Relaxed structures: TaCoNi

Films of TaCoNi with (100) faces were cut to different thicknesses. Each has the bulk's composition, and bare surfaces. The in-plane lattice was held at the bulk's, and all atoms relaxed.

The (100) surface of TaCoNi (I4mm), 4.7 Å film, spin-polarized, relaxed in PBEsol (VASP):
9
Lattice="7.894 0 0 0 3.1017 0 0 0 16.1017" pbc="T T F"
Ta 3.952 1.551 6.583
Ni 6.504 1.551 6.638
Co 1.394 1.551 6.657
Ni 2.648 0 8.051
Co 5.124 0 8.051
Ta 7.883 0 8.051
Co 1.394 1.551 9.444
Ta 3.952 1.551 9.519
Ni 6.504 1.551 9.464

The (100) surface of TaCoNi (I4mm), 6.2 Å film, spin-polarized, relaxed in PBEsol (VASP):
12
Lattice="7.894 0 0 0 3.1017 0 0 0 17.6526" pbc="T T F"
Co 1.376 1.551 6.612
Ni 6.54 1.551 6.573
Ta 3.938 1.551 6.671
Ta 0.024 0 7.947
Co 5.158 0 7.963
Ni 2.622 0 8.098
Ni 6.569 1.551 9.554
Co 1.211 1.551 9.689
Ta 3.971 1.551 9.705
Co 5.323 0 11.041
Ta 7.885 0 10.982
Ni 2.593 0 11.079

The (100) surface of TaCoNi (I4mm), 7.8 Å film, spin-polarized, relaxed in PBEsol (VASP):
15
Lattice="7.894 0 0 0 3.1017 0 0 0 19.2034" pbc="T T F"
Co 1.352 1.551 6.638
Ta 3.945 1.551 6.6
Ni 6.566 1.551 6.605
Co 5.16 0 7.931
Ta 0.013 0 8.047
Ni 2.645 0 8.032
Co 1.276 1.551 9.602
Ta 3.958 1.551 9.602
Ni 6.523 1.551 9.602
Ta 0.013 0 11.157
Ni 2.645 0 11.171
Co 5.16 0 11.272
Co 1.352 1.551 12.565
Ta 3.945 1.551 12.603
Ni 6.566 1.551 12.599
